Relaxed structures: Mo2Se3Te

In Mo2Se3Te, one Se atom in 12 (site 2 of 3) was replaced by S or Bi. All runs used one cell of 24 atoms, in which the atoms and the lattice relaxed.

S substituting for Se (site 2 of 3) in Mo2Se3Te (P3m1), 1 in 12, relaxed in PBE+D3(BJ) (VASP):
{"group": "P3m1", "cell": {"a": 6.645, "c": 12.929}, "sites": [["Mo", "1a", 0, 0, 0.7607], ["Mo", "1c", "2/3", "1/3", 0.2475], ["Mo", "3d", 0.0003, 0.5002, 0.7602], ["Mo", "3d", 0.1646, 0.3293, 0.2477], ["S", "1a", 0, 0, 0.3635], ["Se", "1a", 0, 0, 0.1166], ["Se", "1c", "2/3", "1/3", 0.8873], ["Se", "3d", 0.0001, 0.5, 0.3757], ["Se", "3d", 0.0006, 0.5003, 0.1195], ["Se", "3d", 0.1668, 0.3337, 0.8875], ["Te", "1c", "2/3", "1/3", 0.6134], ["Te", "3d", 0.1662, 0.3325, 0.613]]}

Bi substituting for Se (site 2 of 3) in Mo2Se3Te (P3m1), 1 in 12, spin-polarized, relaxed in PBE+D3(BJ) (VASP):
{"group": "P3m1", "cell": {"a": 6.692, "c": 13.042}, "sites": [["Bi", "1a", 0, 0, 0.3975], ["Mo", "1a", 0, 0, 0.763], ["Mo", "1c", "2/3", "1/3", 0.241], ["Mo", "3d", 0.168, 0.336, 0.2387], ["Mo", "3d", 0.5008, 0.0016, 0.7646], ["Se", "1a", 0, 0, 0.1162], ["Se", "1c", "2/3", "1/3", 0.89], ["Se", "3d", 0.1662, 0.3325, 0.889], ["Se", "3d", 0.5, 0.0001, 0.3669], ["Se", "3d", 0.5007, 0.0014, 0.1133], ["Te", "1c", "2/3", "1/3", 0.6174], ["Te", "3d", 0.1681, 0.3362, 0.6191]]}
